Crystal record: RbNiRe2O8 (P-3)

The starting structure is that of RbFeMo2O8 (P-3), with Fe replaced by Ni, and Mo replaced by Re.

Method
VASP relaxed the atoms and the lattice in PBE+U, with PBE PAW potentials (O, Ni_pv, Rb_sv, Re), a 520 eV cutoff, Gaussian smearing of 0.05 eV, U = 6.2 eV on Ni d and 5×5×3 k-points along the computed cell's own vectors. r2SCAN was run once at that geometry, with no U, from the same starting spins. The spins are collinear and spin–orbit coupling is left out, so no moment has an orbital part. An atom's moment is the part within a sphere round it, so the atoms' moments needn't add up to the cell's. In a test, such moments on V to Ni lay typically 0.2 to 0.4 μB from measured ordered moments. In a test, a search of spin orders like the one below ended with antiparallel spins for three in four known antiferromagnets, and with parallel ones for seven in eight ferromagnets.

Computing times, on virtual CPUs of a shared Intel Xeon server
Method | k-points | Work | Runs | Total CPU time
PBE+U (VASP) | 5×5×3 | 1 cell of 12 atoms, relaxed | 38 | 26 h
r2SCAN (VASP) | 5×5×3 | 1 cell of 12 atoms, fixed geometry | 1 | 23 min
A total includes any relaxation, mostly from another method's geometry, and further runs for band edges, spin states, other properties or references, whose cells and meshes can differ.

In a metal, r2SCAN tends to overstate moments. The PBE+U formation energy is against the pure elements, each relaxed by the same method but with no U on Ni. It includes the fitted corrections of Wang et al. (2021) that the Materials Project uses: −0.687 eV for each O and −2.541 eV for each Ni. In a test on known compounds, such values lay typically 0.05 eV per atom from measured enthalpies, and over 0.18 in one case of ten. It doesn't show whether the crystal is stable against other compounds.

Results
Property | Method and value
Net spin moment of the 12-atom cell | PBE+U gives 1.00 μB, r2SCAN gives 1.00 μB
Formation energy | PBE+U gives −1.981 eV/atom
Volume | PBE+U gives 18.00 Å³ per atom

In PBE+U the state given has parallel spins, and no gap or one of under 0.1 eV. Its spins started with sizes of 3 μB on Ni and 1 μB on Re. The crystal was first relaxed from a start with parallel spins, and two other patterns of signs were then tried at that geometry. The first state is the one given. The nearest other had antiparallel spins that cancel, and lay 5 meV per atom of Ni above it. So small a difference leaves the true order open. The relaxation kept the symmetry of the atoms and their starting spins. Any distortions of under 0.02 Å were then averaged out.

Structure
The crystal is trigonal (P-3). Its 12-atom cell in extended XYZ format, in Å:
12
Lattice="5.5824 0 0 -2.7912 4.8345 0 0 0 8.0037" pbc="T T T"
O 0 3.223 3.537
O 2.791 1.612 4.466
O -1.646 3.633 1.228
O 4.437 1.202 6.776
O 1.613 0.391 6.776
O 0.468 1.593 1.228
O 2.323 3.242 6.776
O 1.178 4.444 1.228
Ni 0 0 0
Rb 0 0 4.002
Re 2.791 1.612 6.23
Re 0 3.223 1.774

Spin moments in μB, in the same order of atoms:
PBE+U: −0.03 −0.03 −0.01 −0.01 −0.01 −0.01 −0.01 −0.01 1.72 0.00 −0.28 −0.28
r2SCAN: −0.02 −0.02 0.01 0.01 0.01 0.01 0.01 0.01 1.43 0.00 −0.21 −0.21